Relaxed structures: In3Ga3P4Sb2

One point defect at a time was put into In3Ga3P4Sb2: Ga vacancy (next to 1 In, 1 P and 2 Sb); Sb-on-Ga antisite (next to 1 In, 1 P and 2 Sb); Sb interstitial. The perfect cell has 36 atoms. Its lattice was held, and the atoms relaxed.

In3Ga3P4Sb2 (P1), relaxed in r2SCAN:
36
Lattice="-2.0644 -4.1607 8.1921 -7.0825 -2.0803 -8.1572 9.1469 -6.241 -0.0349" pbc="T T T"
In -0.387 -6.241 -7.506
P -3.789 -4.161 -6.151
Ga -2.44 -6.241 -5.865
In 2.095 -8.321 -4.983
P -5.553 -4.16 -4.783
P -1.316 -6.241 -3.711
Ga -0.001 -8.322 -3.373
Ga -0.001 -4.161 -3.373
In 4.215 -6.24 -2.312
In -4.932 -4.16 -2.277
Sb -3.147 -6.24 -2
Sb -3.147 -2.08 -2
Sb 0.878 -8.322 -0.792
Sb -8.269 -6.241 -0.757
Sb 0.878 -4.161 -0.792
Ga 2.454 -10.402 -0.308
Ga 2.454 -6.241 -0.308
Ga 2.454 -2.081 -0.308
In -2.451 -6.241 0.686
In -2.451 -2.08 0.686
P -0.981 -8.321 0.895
P 8.166 -6.241 0.86
P -0.981 -4.161 0.895
P 3.293 -10.402 2.006
P 3.293 -6.241 2.006
Ga 4.643 -8.322 2.292
Ga -4.504 -6.241 2.327
In 0.031 -8.321 3.209
In 0.031 -4.16 3.209
P 1.529 -10.401 3.374
P 1.529 -6.241 3.374
P 5.767 -8.322 4.446
P -3.38 -6.241 4.481
Ga -2.065 -4.161 4.819
In 2.15 -6.24 5.88
Sb 3.935 -8.321 6.157

In3Ga3P4Sb2 (P1), relaxed in PBEsol:
36
Lattice="-2.0541 -4.1341 8.1552 -7.0589 -2.0671 -8.1233 9.113 -6.2012 -0.0318" pbc="T T T"
In -0.39 -6.202 -7.464
P -3.771 -4.134 -6.126
Ga -2.438 -6.201 -5.838
In 2.088 -8.269 -4.961
P -5.536 -4.134 -4.762
P -1.309 -6.201 -3.7
Ga -0.004 -8.268 -3.366
Ga -0.004 -4.134 -3.366
In 4.189 -6.202 -2.304
In -4.924 -4.135 -2.272
Sb -3.134 -6.202 -1.985
Sb -3.134 -2.068 -1.985
Sb 0.875 -8.268 -0.799
Sb -8.238 -6.2 -0.767
Sb 0.875 -4.133 -0.799
Ga 2.451 -10.335 -0.301
Ga 2.451 -6.2 -0.301
Ga 2.451 -2.066 -0.301
In -2.444 -6.202 0.691
In -2.444 -2.067 0.691
P -0.979 -8.269 0.893
P 8.134 -6.202 0.861
P -0.979 -4.134 0.893
P 3.288 -10.335 1.998
P 3.288 -6.201 1.998
Ga 4.621 -8.268 2.285
Ga -4.492 -6.201 2.317
In 0.034 -8.269 3.194
In 0.034 -4.135 3.194
P 1.523 -10.336 3.361
P 1.523 -6.201 3.361
P 5.75 -8.268 4.424
P -3.363 -6.201 4.455
Ga -2.058 -4.134 4.789
In 2.135 -6.202 5.851
Sb 3.925 -8.269 6.138

A neutral Ga vacancy (next to 1 In, 1 P and 2 Sb) in In3Ga3P4Sb2 (P1), 36-atom cell, relaxed in r2SCAN:
35
Lattice="-2.0644 -4.1607 8.1921 -7.0825 -2.0803 -8.1572 9.1469 -6.241 -0.0349" pbc="T T T"
In -0.415 -6.251 -7.516
P -3.771 -4.188 -6.139
Ga -2.458 -6.311 -5.834
In 2.107 -8.293 -5.003
P -5.543 -4.158 -4.796
P -1.282 -6.238 -3.706
Ga 0.036 -8.311 -3.321
Ga 0.02 -4.152 -3.342
In -4.917 -4.083 -2.298
In 3.6 -6.226 -2.2
Sb -3.124 -6.236 -2.014
Sb -3.208 -1.842 -2.015
Sb 0.977 -8.002 -0.783
Sb -8.232 -6.245 -0.756
Sb 0.979 -4.456 -0.803
Ga 2.465 -10.277 -0.337
Ga 2.463 -2.2 -0.28
In -2.436 -6.238 0.708
In -2.457 -2.088 0.687
P -0.955 -8.323 0.795
P 8.187 -6.244 0.826
P -0.92 -4.174 0.829
P 3.316 -10.367 1.962
P 3.298 -6.254 2.046
Ga 4.647 -8.265 2.333
Ga -4.508 -6.232 2.317
In 0.025 -8.321 3.155
In 0.058 -4.191 3.194
P 1.572 -10.382 3.312
P 1.588 -6.265 3.414
P 5.795 -8.333 4.498
P -3.403 -6.219 4.506
Ga -2.035 -4.17 4.813
In 2.172 -6.326 5.933
Sb 3.898 -8.572 6.119

A neutral Ga vacancy (next to 1 In, 1 P and 2 Sb) in In3Ga3P4Sb2 (P1), 36-atom cell, relaxed in PBEsol:
35
Lattice="-2.0541 -4.1341 8.1552 -7.0589 -2.0671 -8.1233 9.113 -6.2012 -0.0318" pbc="T T T"
In -0.418 -6.212 -7.489
P -3.748 -4.161 -6.12
Ga -2.458 -6.277 -5.817
In 2.109 -8.235 -4.973
P -5.511 -4.126 -4.767
P -1.274 -6.201 -3.7
Ga 0.034 -8.265 -3.303
Ga 0.017 -4.123 -3.321
In -4.882 -4.021 -2.278
In 3.467 -6.2 -2.138
Sb -3.116 -6.201 -2.004
Sb -3.189 -1.743 -2.007
Sb 0.982 -7.929 -0.776
Sb -8.188 -6.202 -0.768
Sb 0.979 -4.452 -0.793
Ga 2.454 -10.198 -0.329
Ga 2.45 -2.2 -0.284
In -2.427 -6.194 0.711
In -2.44 -2.068 0.688
P -0.956 -8.272 0.794
P 8.168 -6.197 0.831
P -0.917 -4.141 0.836
P 3.308 -10.297 1.959
P 3.269 -6.216 1.972
Ga 4.624 -8.207 2.316
Ga -4.495 -6.19 2.302
In 0.026 -8.271 3.143
In 0.081 -4.164 3.187
P 1.579 -10.31 3.333
P 1.593 -6.235 3.39
P 5.775 -8.287 4.466
P -3.381 -6.174 4.476
Ga -2.017 -4.142 4.775
In 2.175 -6.321 5.901
Sb 3.879 -8.61 6.086

A neutral Sb-on-Ga antisite (next to 1 In, 1 P and 2 Sb) in In3Ga3P4Sb2 (P1), 36-atom cell, relaxed in r2SCAN:
36
Lattice="-2.0644 -4.1607 8.1921 -7.0825 -2.0803 -8.1572 9.1469 -6.241 -0.0349" pbc="T T T"
In -0.421 -6.24 -7.514
P -3.793 -4.156 -6.094
Ga -2.435 -6.218 -5.813
In 2.055 -8.337 -5.026
P -5.58 -4.155 -4.772
P -1.272 -6.171 -3.697
Ga -0.097 -8.346 -3.496
Ga -0.02 -4.1 -3.458
In 4.238 -6.232 -2.522
In -4.923 -4.178 -2.299
Sb -3.14 -6.25 -2.031
Sb -3.17 -2.079 -2.012
Sb 0.785 -8.427 -0.955
Sb 0.826 -4.026 -0.9
Sb -8.266 -6.278 -0.762
Ga 2.463 -10.428 -0.368
Sb 2.46 -6.251 -0.293
Ga 2.492 -2.062 -0.207
In -2.458 -6.232 0.649
In -2.471 -2.089 0.687
P -0.974 -8.311 0.834
P 8.139 -6.242 0.818
P -0.958 -4.168 0.862
P 3.281 -10.4 1.925
Ga 4.631 -8.354 2.315
Ga -4.515 -6.226 2.295
P 3.672 -6.246 2.952
P 1.486 -10.406 3.238
In 0.045 -8.276 3.156
In 0.044 -4.183 3.195
P 1.557 -6.236 3.473
P 5.772 -8.422 4.451
P -3.416 -6.211 4.451
Ga -2.052 -4.198 4.818
In 2.1 -6.23 5.962
Sb 3.915 -8.311 6.139

A neutral Sb-on-Ga antisite (next to 1 In, 1 P and 2 Sb) in In3Ga3P4Sb2 (P1), 36-atom cell, relaxed in PBEsol:
36
Lattice="-2.0541 -4.1341 8.1552 -7.0589 -2.0671 -8.1233 9.113 -6.2012 -0.0318" pbc="T T T"
In -0.397 -6.209 -7.449
P -3.767 -4.129 -6.066
Ga -2.393 -6.158 -5.751
In 2.065 -8.283 -4.99
P -5.558 -4.139 -4.749
P -1.263 -6.146 -3.661
Ga -0.099 -8.301 -3.499
Ga -0.025 -4.064 -3.455
In 4.181 -6.193 -2.482
In -4.918 -4.145 -2.291
Sb -3.121 -6.193 -1.99
Sb -3.17 -2.057 -1.981
Sb 0.763 -8.39 -0.973
Sb 0.818 -3.984 -0.914
Sb -8.223 -6.241 -0.772
Ga 2.449 -10.354 -0.366
Sb 2.433 -6.216 -0.224
Ga 2.499 -2.053 -0.209
In -2.444 -6.192 0.681
In -2.451 -2.072 0.7
P -0.97 -8.26 0.842
P 8.129 -6.21 0.83
P -0.952 -4.138 0.865
P 3.27 -10.328 1.911
Ga 4.64 -8.325 2.336
Ga -4.51 -6.175 2.292
P 3.533 -6.199 2.538
In 0.053 -8.214 3.149
P 1.484 -10.332 3.237
In 0.049 -4.168 3.182
P 1.575 -6.196 3.491
P 5.74 -8.363 4.444
P -3.417 -6.164 4.434
Ga -2.045 -4.175 4.789
In 2.137 -6.194 5.955
Sb 3.905 -8.284 6.15

A neutral Sb interstitial in In3Ga3P4Sb2 (P1), 36-atom cell, relaxed in r2SCAN:
37
Lattice="-2.0644 -4.1607 8.1921 -7.0825 -2.0803 -8.1572 9.1469 -6.241 -0.0349" pbc="T T T"
In -0.268 -6.331 -7.539
P -3.797 -4.189 -6.583
Ga -2.464 -6.185 -6.167
P -5.441 -4.18 -5.126
In 2.167 -8.363 -5.01
P -1.81 -5.346 -4.059
Ga 0.04 -3.921 -3.554
Ga 0.253 -8.648 -3.279
In -3.921 -4.251 -3.153
Sb -1.405 -6.93 -2.231
In 4.293 -6.09 -2.228
Sb -3.043 -1.939 -2.006
Sb -4.563 -5.773 -1.038
Sb 0.73 -4.585 -0.977
Sb 1.279 -8.7 -0.76
Ga 2.259 -2.418 -0.585
Ga 2.56 -6.424 -0.295
Ga -6.622 -4.612 0.096
In -2.471 -2.292 0.676
P -0.741 -8.502 0.823
In -2.339 -6.427 0.759
P 8.107 -6.413 0.879
P -0.954 -4.308 0.868
P 3.4 -6.268 1.973
P 3.368 -10.529 2.248
Ga 4.69 -8.411 2.31
Ga -4.366 -6.356 2.426
In 0.151 -8.313 3.176
In 0.111 -4.15 3.166
P 1.636 -6.219 3.313
P 1.559 -10.442 3.512
P 5.856 -8.397 4.423
P -3.235 -6.039 4.547
Ga -1.946 -4.075 4.826
In 2.084 -6.158 5.822
Sb 4.03 -8.138 6.137
Sb -1.255 -4.352 7.422

A neutral Sb interstitial in In3Ga3P4Sb2 (P1), 36-atom cell, relaxed in PBEsol:
37
Lattice="-2.0541 -4.1341 8.1552 -7.0589 -2.0671 -8.1233 9.113 -6.2012 -0.0318" pbc="T T T"
In -0.261 -6.293 -7.493
P -3.793 -4.161 -6.565
Ga -2.464 -6.147 -6.146
P -5.423 -4.146 -5.089
In 2.174 -8.291 -5.006
P -1.812 -5.3 -4.047
Ga 0.045 -3.878 -3.591
Ga 0.259 -8.55 -3.292
In -3.909 -4.218 -3.111
Sb -1.382 -6.845 -2.16
In 4.29 -5.969 -2.212
Sb -3.052 -1.892 -1.976
Sb -4.499 -5.789 -0.995
Sb 0.671 -4.666 -1.035
Sb 1.307 -8.673 -0.797
Ga 2.207 -2.477 -0.577
Ga 2.575 -6.402 -0.298
Ga -6.578 -4.614 0.096
In -2.467 -2.292 0.685
P -0.719 -8.45 0.78
In -2.333 -6.419 0.874
P 8.079 -6.384 0.87
P -0.957 -4.298 0.853
P 3.396 -6.226 1.958
P 3.367 -10.461 2.246
Ga 4.662 -8.352 2.304
Ga -4.41 -6.353 2.467
In 0.166 -8.253 3.125
In 0.111 -4.11 3.133
P 1.625 -6.168 3.282
P 1.56 -10.358 3.509
P 5.846 -8.308 4.391
P -3.231 -5.984 4.538
Ga -1.934 -4.026 4.787
In 2.018 -6.132 5.787
Sb 4.049 -8.011 6.123
Sb -1.242 -4.347 7.367
